Tetragonal Mg3Pt4Zn from first principles

The starting structure is a calculated one from the Alexandria database (agm005918846).

How was it computed?
The geometry is from r2SCAN (500 eV cutoff) under symmetry constraints. Values from the hybrid HSE06, PBEsol and the machine-learned potential PET-OMAD-S follow a separate relaxation.

Computing times, on virtual CPUs of a shared Intel Xeon server
Method | k-points | One run
r2SCAN | 9×9×9 | 2.4 min on 1 CPU
PBEsol | 9×9×9 | 77 s on 1 CPU
r2SCAN+D3(BJ)-ATM | 9×9×9 | 66 s on 1 CPU
HSE06 | 7×7×7 | 77 s on 6 CPUs
HSE12s | 7×7×7 | 1.7 min on 6 CPUs
PET-OMAD-S | n/a | under 1 s on 1 CPU
One run is the wall time to compute the 8-atom cell from scratch, at fixed geometry with those k-points, plus any analysis of its bands, orbitals and charges, which differs between methods.

HSE06 tends to make a metal's bands too wide and its moments too large, so a GGA is often nearer to measurement. The density of states is a broadened average over interpolated bands, and can be 20% or more from the value at the Fermi level itself.

Where are the atoms?
The crystal is tetragonal, I4/mmm (No. 139), with a = 4.139 Å, c = 14.094 Å. Its sites are Mg 2a (0, 0, 0), 4e (0, 0, 0.2498); Zn 2b (0, 0, 1/2); Pt 8g (0, 1/2, 0.1222).

What does the calculation predict?
Property | Method and value
Formation energy (eV/atom) | r2SCAN gives −0.847, HSE06 gives −0.927, PBEsol gives −0.765, PET-OMAD-S gives −0.761
Volume per atom (Å³) | r2SCAN gives 15.09, HSE06 gives 15.14, PBEsol gives 14.95, PET-OMAD-S gives 14.94
Bulk modulus (GPa) | PBEsol gives 151, PET-OMAD-S gives 142
Density of states at E_F (states/eV per atom) | r2SCAN gives 0.22, HSE06 gives 0.18, PBEsol gives 0.23
Shear modulus (GPa) | PBEsol gives 67, PET-OMAD-S gives 65
Debye temperature from elasticity (K) | PBEsol gives 310, PET-OMAD-S gives 305
Highest phonon at Γ (cm⁻¹) | r2SCAN gives 341, HSE06 gives 338, PBEsol gives 342, PET-OMAD-S gives 335

It has no band gap in r2SCAN. It has none in HSE06 or HSE12s either.

What is known of its stability?
At 0 K, r2SCAN finds no imaginary vibration at the zone centre.